Relaxed structures: ScCoSi

A uniaxial stress strained ScCoSi along [100]. Positive strain is tensile. Indices refer to the conventional cell of the ordered crystal (Pnma). The atoms and the rest of the lattice relaxed, so that the only stress is the imposed one.

ScCoSi (Pnma), -0.75% uniaxial strain along [100], relaxed in PBEsol (VASP):
{"group": "Pnma", "cell": {"a": 6.341, "b": 3.957, "c": 6.758}, "sites": [["Co", "4c", 0.1526, 0.25, 0.061], ["Sc", "4c", 0.0075, 0.75, 0.3061], ["Si", "4c", 0.2058, 0.75, 0.8898]]}

ScCoSi (Pnma), -1.5% uniaxial strain along [100], relaxed in PBEsol (VASP):
{"group": "Pnma", "cell": {"a": 6.293, "b": 3.958, "c": 6.787}, "sites": [["Co", "4c", 0.1539, 0.25, 0.0609], ["Sc", "4c", 0.0061, 0.75, 0.3054], ["Si", "4c", 0.2064, 0.75, 0.8901]]}

ScCoSi (Pnma), -2.25% uniaxial strain along [100], relaxed in PBEsol (VASP):
{"group": "Pnma", "cell": {"a": 6.245, "b": 3.959, "c": 6.815}, "sites": [["Co", "4c", 0.1552, 0.25, 0.0606], ["Sc", "4c", 0.0049, 0.75, 0.3048], ["Si", "4c", 0.207, 0.75, 0.8903]]}

ScCoSi (Pnma), -2.25% uniaxial strain along [100], other dimensions held, relaxed in PBEsol (VASP):
{"group": "Pnma", "cell": {"a": 6.245, "b": 3.956, "c": 6.728}, "sites": [["Co", "4c", 0.1544, 0.25, 0.0604], ["Sc", "4c", 0.0066, 0.75, 0.3061], ["Si", "4c", 0.2065, 0.75, 0.8894]]}
